Relaxed structures: Rh8Ni

Films of Rh8Ni with (001) faces were cut to different thicknesses. Each has the bulk's composition, and bare surfaces. The in-plane lattice was held at the bulk's, and all atoms relaxed.

The (001) surface of Rh8Ni (I4/mmm), 3.8 Å film, relaxed in r2SCAN:
18
Lattice="8.001 0 0 0 8.001 0 0 0 14.8768" pbc="T T F"
Rh 1.318 1.318 6.563
Rh 4 1.346 6.577
Rh 6.683 1.318 6.563
Rh 1.346 4 6.577
Ni 4 4 6.643
Rh 6.655 4 6.577
Rh 1.318 6.683 6.563
Rh 4 6.655 6.577
Rh 6.683 6.683 6.563
Ni 0 0 8.234
Rh 2.655 0 8.299
Rh 5.346 0 8.299
Rh 0 2.655 8.299
Rh 2.683 2.683 8.313
Rh 5.318 2.683 8.313
Rh 0 5.346 8.299
Rh 2.683 5.318 8.313
Rh 5.318 5.318 8.313

The (001) surface of Rh8Ni (I4/mmm), 3.8 Å film, relaxed in PBEsol:
18
Lattice="7.9599 0 0 0 7.9599 0 0 0 14.8768" pbc="T T F"
Rh 1.312 1.312 6.569
Rh 3.98 1.335 6.575
Rh 6.648 1.312 6.569
Rh 1.335 3.98 6.575
Ni 3.98 3.98 6.643
Rh 6.625 3.98 6.575
Rh 1.312 6.648 6.569
Rh 3.98 6.625 6.575
Rh 6.648 6.648 6.569
Ni 0 0 8.234
Rh 2.645 0 8.302
Rh 5.315 0 8.302
Rh 0 2.645 8.302
Rh 2.668 2.668 8.308
Rh 5.291 2.668 8.308
Rh 0 5.315 8.302
Rh 2.668 5.291 8.308
Rh 5.291 5.291 8.308

The (001) surface of Rh8Ni (I4/mmm), 5.6 Å film, relaxed in r2SCAN:
27
Lattice="8.001 0 0 0 8.001 0 0 0 16.7535" pbc="T T F"
Rh 4 1.346 6.548
Rh 1.346 4 6.548
Rh 6.655 4 6.548
Rh 4 6.655 6.548
Rh 1.305 1.305 6.589
Rh 6.696 1.305 6.589
Rh 1.305 6.696 6.589
Rh 6.696 6.696 6.589
Ni 4 4 6.65
Ni 0 0 8.377
Rh 2.669 0 8.377
Rh 5.332 0 8.377
Rh 0 2.669 8.377
Rh 2.686 2.686 8.377
Rh 5.315 2.686 8.377
Rh 0 5.332 8.377
Rh 2.686 5.315 8.377
Rh 5.315 5.315 8.377
Ni 4 4 10.103
Rh 1.305 1.305 10.165
Rh 4 1.346 10.206
Rh 6.696 1.305 10.165
Rh 1.346 4 10.206
Rh 6.655 4 10.206
Rh 1.305 6.696 10.165
Rh 4 6.655 10.206
Rh 6.696 6.696 10.165

The (001) surface of Rh8Ni (I4/mmm), 5.6 Å film, relaxed in PBEsol:
27
Lattice="7.9599 0 0 0 7.9599 0 0 0 16.7535" pbc="T T F"
Rh 1.299 1.299 6.596
Rh 3.98 1.34 6.552
Rh 6.66 1.299 6.596
Rh 1.34 3.98 6.552
Rh 6.62 3.98 6.552
Rh 3.98 6.62 6.552
Rh 1.299 6.66 6.596
Rh 6.66 6.66 6.596
Ni 3.98 3.98 6.651
Ni 0 0 8.377
Rh 2.66 0 8.377
Rh 5.299 0 8.377
Rh 0 2.66 8.377
Rh 2.67 2.67 8.377
Rh 5.29 2.67 8.377
Rh 0 5.299 8.377
Rh 2.67 5.29 8.377
Rh 5.29 5.29 8.377
Ni 3.98 3.98 10.103
Rh 1.299 1.299 10.158
Rh 3.98 1.34 10.201
Rh 6.66 1.299 10.158
Rh 1.34 3.98 10.201
Rh 6.62 3.98 10.201
Rh 3.98 6.62 10.201
Rh 1.299 6.66 10.158
Rh 6.66 6.66 10.158

The (001) surface of Rh8Ni (I4/mmm), 7.5 Å film, relaxed in r2SCAN:
36
Lattice="8.001 0 0 0 8.001 0 0 0 18.6303" pbc="T T F"
Rh 4 1.349 6.522
Rh 1.349 4 6.522
Rh 6.652 4 6.522
Rh 4 6.652 6.522
Rh 1.301 1.301 6.574
Rh 6.699 1.301 6.574
Rh 1.301 6.699 6.574
Rh 6.699 6.699 6.574
Ni 4 4 6.655
Rh 2.682 0 8.346
Rh 5.319 0 8.346
Rh 0 2.682 8.346
Rh 0 5.319 8.346
Ni 0 0 8.4
Rh 2.689 2.689 8.384
Rh 5.312 2.689 8.384
Rh 2.689 5.312 8.384
Rh 5.312 5.312 8.384
Rh 1.312 1.312 10.247
Rh 6.689 1.312 10.247
Ni 4 4 10.231
Rh 1.312 6.689 10.247
Rh 6.689 6.689 10.247
Rh 4 1.319 10.284
Rh 1.319 4 10.284
Rh 6.682 4 10.284
Rh 4 6.682 10.284
Ni 0 0 11.975
Rh 2.651 0 12.108
Rh 5.35 0 12.108
Rh 0 2.651 12.108
Rh 2.699 2.699 12.056
Rh 5.302 2.699 12.056
Rh 0 5.35 12.108
Rh 2.699 5.302 12.056
Rh 5.302 5.302 12.056

The (001) surface of Rh8Ni (I4/mmm), 7.5 Å film, relaxed in PBEsol:
36
Lattice="7.9599 0 0 0 7.9599 0 0 0 18.6303" pbc="T T F"
Rh 3.98 1.341 6.536
Rh 1.341 3.98 6.536
Rh 6.619 3.98 6.536
Rh 3.98 6.619 6.536
Rh 1.298 1.298 6.586
Rh 6.662 1.298 6.586
Rh 1.298 6.662 6.586
Rh 6.662 6.662 6.586
Ni 3.98 3.98 6.66
Ni 0 0 8.402
Rh 2.666 0 8.354
Rh 5.294 0 8.354
Rh 0 2.666 8.354
Rh 2.67 2.67 8.382
Rh 5.289 2.67 8.382
Rh 0 5.294 8.354
Rh 2.67 5.289 8.382
Rh 5.289 5.289 8.382
Rh 1.31 1.31 10.249
Rh 6.65 1.31 10.249
Ni 3.98 3.98 10.229
Rh 1.31 6.65 10.249
Rh 6.65 6.65 10.249
Rh 3.98 1.314 10.276
Rh 1.314 3.98 10.276
Rh 6.646 3.98 10.276
Rh 3.98 6.646 10.276
Ni 0 0 11.97
Rh 2.682 2.682 12.045
Rh 5.277 2.682 12.045
Rh 2.682 5.277 12.045
Rh 5.277 5.277 12.045
Rh 2.639 0 12.095
Rh 5.321 0 12.095
Rh 0 2.639 12.095
Rh 0 5.321 12.095
